Relaxed structures: Ti2GeSi3

Biaxial strain was applied to Ti2GeSi3 in the (001) plane. Positive strain is tensile. Indices refer to the conventional cell of the ordered crystal (P2/c). The atoms and the rest of the lattice relaxed, so that the only stress is the imposed one.

Ti2GeSi3 (P2/c), relaxed in r2SCAN (VASP):
{"group": "P2/c", "cell": {"a": 4.837, "b": 8.326, "c": 4.932, "beta": 119.27}, "sites": [["Ge", "2f", 0.5, 0.2888, 0.75], ["Si", "2e", 0, 0.2096, 0.25], ["Si", "2e", 0, 0.4683, 0.75], ["Si", "2f", 0.5, 0.0404, 0.25], ["Ti", "2e", 0, 0.1232, 0.75], ["Ti", "2f", 0.5, 0.3749, 0.25]]}

Ti2GeSi3 (P2/c), +1% biaxial strain in the (001) plane, relaxed in r2SCAN (VASP):
{"group": "P2/c", "cell": {"a": 4.886, "b": 8.41, "c": 4.932, "beta": 119.61}, "sites": [["Ge", "2f", 0.5, 0.2893, 0.75], ["Si", "2e", 0, 0.209, 0.25], ["Si", "2e", 0, 0.4679, 0.75], ["Si", "2f", 0.5, 0.0407, 0.25], ["Ti", "2e", 0, 0.123, 0.75], ["Ti", "2f", 0.5, 0.3751, 0.25]]}

Ti2GeSi3 (P2/c), +1% biaxial strain in the (001) plane, relaxed in PBEsol (GPAW):
{"group": "P2/c", "cell": {"a": 4.865, "b": 8.351, "c": 4.921, "beta": 119.56}, "sites": [["Ge", "2f", 0.5, 0.2907, 0.75], ["Si", "2e", 0, 0.2073, 0.25], ["Si", "2e", 0, 0.4657, 0.75], ["Si", "2f", 0.5, 0.0417, 0.25], ["Ti", "2e", 0, 0.1235, 0.75], ["Ti", "2f", 0.5, 0.3747, 0.25]]}

Ti2GeSi3 (P2/c), +2% biaxial strain in the (001) plane, relaxed in r2SCAN (VASP):
{"group": "P2/c", "cell": {"a": 4.934, "b": 8.494, "c": 4.932, "beta": 119.95}, "sites": [["Ge", "2f", 0.5, 0.2899, 0.75], ["Si", "2e", 0, 0.2082, 0.25], ["Si", "2e", 0, 0.4672, 0.75], ["Si", "2f", 0.5, 0.0412, 0.25], ["Ti", "2e", 0, 0.1229, 0.75], ["Ti", "2f", 0.5, 0.3753, 0.25]]}

Ti2GeSi3 (P2/c), +2% biaxial strain in the (001) plane, relaxed in PBEsol (GPAW):
{"group": "P2/c", "cell": {"a": 4.913, "b": 8.433, "c": 4.921, "beta": 119.91}, "sites": [["Ge", "2f", 0.5, 0.2914, 0.75], ["Si", "2e", 0, 0.2065, 0.25], ["Si", "2e", 0, 0.465, 0.75], ["Si", "2f", 0.5, 0.0422, 0.25], ["Ti", "2e", 0, 0.1234, 0.75], ["Ti", "2f", 0.5, 0.3748, 0.25]]}

Ti2GeSi3 (P2/c), +3% biaxial strain in the (001) plane, relaxed in r2SCAN (VASP):
{"group": "P2/c", "cell": {"a": 4.933, "b": 8.577, "c": 4.93, "beta": 119.32}, "sites": [["Ge", "2f", 0.5, 0.2908, 0.25], ["Si", "2e", 0, 0.2069, 0.25], ["Si", "2e", 0, 0.4657, 0.75], ["Si", "2f", 0.5, 0.0417, 0.75], ["Ti", "2e", 0, 0.1229, 0.75], ["Ti", "2f", 0.5, 0.3754, 0.75]]}

Ti2GeSi3 (P2/c), +3% biaxial strain in the (001) plane, relaxed in PBEsol (GPAW):
{"group": "P2/c", "cell": {"a": 4.921, "b": 8.516, "c": 4.92, "beta": 119.44}, "sites": [["Ge", "2f", 0.5, 0.2922, 0.25], ["Si", "2e", 0, 0.2053, 0.25], ["Si", "2e", 0, 0.4638, 0.75], ["Si", "2f", 0.5, 0.0426, 0.75], ["Ti", "2e", 0, 0.1234, 0.75], ["Ti", "2f", 0.5, 0.3749, 0.75]]}

Ti2GeSi3 (P2/c), +3% biaxial strain in the (001) plane, other dimensions held, relaxed in r2SCAN (VASP):
{"group": "P2/c", "cell": {"a": 4.975, "b": 8.577, "c": 4.968, "beta": 119.85}, "sites": [["Ge", "2f", 0.5, 0.2901, 0.25], ["Si", "2e", 0, 0.2081, 0.25], ["Si", "2e", 0, 0.4672, 0.75], ["Si", "2f", 0.5, 0.0414, 0.75], ["Ti", "2e", 0, 0.1226, 0.75], ["Ti", "2f", 0.5, 0.3754, 0.75]]}

Ti2GeSi3 (P2/c), +3% biaxial strain in the (001) plane, other dimensions held, relaxed in PBEsol (GPAW):
{"group": "P2/c", "cell": {"a": 4.962, "b": 8.516, "c": 4.956, "beta": 119.95}, "sites": [["Ge", "2f", 0.5, 0.2915, 0.75], ["Si", "2e", 0, 0.2063, 0.25], ["Si", "2e", 0, 0.4648, 0.75], ["Si", "2f", 0.5, 0.0424, 0.25], ["Ti", "2e", 0, 0.1231, 0.75], ["Ti", "2f", 0.5, 0.375, 0.25]]}
